Relaxed structures: GaI3O9

Biaxial strain was applied to GaI3O9 in the (0001) plane. Positive strain is tensile. The atoms and the rest of the lattice relaxed, so that the only stress is the imposed one.

GaI3O9 (P63), relaxed in PBE (VASP):
{"group": "P6_3", "cell": {"a": 9.216, "c": 5.469}, "sites": [["Ga", "2b", "1/3", "2/3", 0.8909], ["I", "6c", 0.0247, 0.6842, 0.2528], ["O", "6c", 0.0567, 0.8344, 0.018], ["O", "6c", 0.1253, 0.5731, 0.0993], ["O", "6c", 0.1919, 0.4761, 0.6648]]}

GaI3O9 (P63), +1.2% biaxial strain in the (0001) plane, relaxed in PBE (VASP):
{"group": "P6_3", "cell": {"a": 9.327, "c": 5.391}, "sites": [["Ga", "2b", "1/3", "2/3", 0.8918], ["I", "6c", 0.0225, 0.682, 0.2542], ["O", "6c", 0.0539, 0.83, 0.0157], ["O", "6c", 0.1265, 0.5759, 0.1018], ["O", "6c", 0.1906, 0.4783, 0.6629]]}

GaI3O9 (P63), +2.4% biaxial strain in the (0001) plane, relaxed in PBE (VASP):
{"group": "P6_3", "cell": {"a": 9.437, "c": 5.319}, "sites": [["Ga", "2b", "1/3", "2/3", 0.8924], ["I", "6c", 0.0206, 0.6798, 0.2555], ["O", "6c", 0.0514, 0.826, 0.0137], ["O", "6c", 0.1276, 0.5785, 0.1038], ["O", "6c", 0.1895, 0.4802, 0.6614]]}

GaI3O9 (P63), +3.6% biaxial strain in the (0001) plane, relaxed in PBE (VASP):
{"group": "P6_3", "cell": {"a": 9.548, "c": 5.257}, "sites": [["Ga", "2b", "1/3", "2/3", 0.8935], ["I", "6c", 0.0187, 0.6778, 0.2562], ["O", "6c", 0.0484, 0.8215, 0.011], ["O", "6c", 0.1286, 0.5809, 0.1061], ["O", "6c", 0.1885, 0.4821, 0.6607]]}

GaI3O9 (P63), +3.6% biaxial strain in the (0001) plane, other dimensions held, relaxed in PBE (VASP):
{"group": "P6_3", "cell": {"a": 9.548, "c": 5.469}, "sites": [["Ga", "2b", "1/3", "2/3", 0.8942], ["I", "6c", 0.0208, 0.6776, 0.2493], ["O", "6c", 0.047, 0.8201, 0.0142], ["O", "6c", 0.1293, 0.5803, 0.1024], ["O", "6c", 0.188, 0.4833, 0.6678]]}
